Cubic RuRh2In from first principles

RuRh2In was derived from FeRh2In (Fm-3m) by replacing Fe by Ru.

How was it computed?
The geometry is from r2SCAN (our DFT code, 500 eV cutoff) under symmetry constraints. Single-point runs followed with PBEsol+SOC (VASP). Values from the hybrid HSE06 (our DFT code) and PBEsol (our DFT code) follow a separate relaxation.

Computing times, on virtual CPUs of a shared Intel Xeon server
Method | k-points | One run
r2SCAN (our DFT code) | 11×11×11 | 2.2 min on 1 CPU
r2SCAN (VASP) | 11×11×11 | not given
PBEsol (our DFT code) | 11×11×11 | 68 s on 1 CPU
PBEsol+SOC (VASP) | 11×11×11 | not given
MS-PBEl (VASP) | 11×11×11 | not given
r2SCAN (our DFT code, second run) | 11×11×11 | 3.4 min on 2 CPUs
HSE06 (our DFT code) | 9×9×9 | 2.6 min on 8 CPUs
PBEsol+DMFT (w2dynamics) | 16×16×16 | not given
One run is the wall time to compute the 4-atom cell from scratch, at fixed geometry with those k-points, plus any analysis of its bands, orbitals and charges, which differs between methods. DMFT's k-points and times are for primitive cells, which can have fewer atoms, and one run covers its bands and all the iterations of its loop.

A machine-learned potential finds that this structure, once disturbed, distorts and gains at least 164 meV per atom. r2SCAN tends to overstate a metal's moments. The Fermi velocity is from interpolated bands, which at times puts it 10 to 20% too low. HSE06 tends to make a metal's bands too wide and its moments too large, so a GGA is often nearer to measurement. The density of states is a broadened average over interpolated bands, and can be 20% or more from the value at the Fermi level itself. Bulk RuRh2In was computed with parallel spins. At its relaxed geometry under PBEsol, one antiparallel start ends about 25 meV per magnetic atom higher, and no other order was tried. That test may not hold for r2SCAN, which finds much larger moments.

What does the calculation predict?
Property | r2SCAN | HSE06 | PBEsol | PBEsol+SOC
Formation energy (eV/atom) | −0.018 | −0.242 | 0.167 | n/a
Spin moment per atom (μB) | 1.07 | 1.23 | 0.72 | 0.76
Volume per atom (Å³) | 15.75 | 15.83 | 15.24 | n/a
Density of states at E_F (states/eV per atom) | 1.07 | 0.36 | 1.50 | 1.49
Highest phonon at Γ (cm⁻¹) | 190 | 195 | 191 | n/a
Mean Fermi velocity (10⁵ m/s) | 2.5 | n/a | 1.7 | n/a

It has no band gap in r2SCAN, and the states at the Fermi level are mainly Rh d and Ru d. It has none in HSE06 either. Dynamical mean-field theory (PBEsol+DMFT in w2dynamics; U = 4.5 eV and J = 0.67 eV on Rh d; U = 4.7 eV and J = 0.62 eV on Ru d) describes the paramagnet at 600 K. Such results depend on U and J. The paramagnet is a bad metal, in which d electrons of Ru scatter too strongly to form quasiparticles, so it has no mass enhancement. It has unscreened d moments of up to 1.6 μB.

What is known of its stability?
At 0 K, r2SCAN finds no imaginary vibration at the zone centre, though PBEsol finds it unstable against strain.

Where are the atoms?
Cubic, Fm-3m (No. 225), with a = 6.317 Å
Ru 4a (0, 0, 0)
Rh 8c (1/4, 1/4, 1/4)
In 4b (0, 0, 1/2)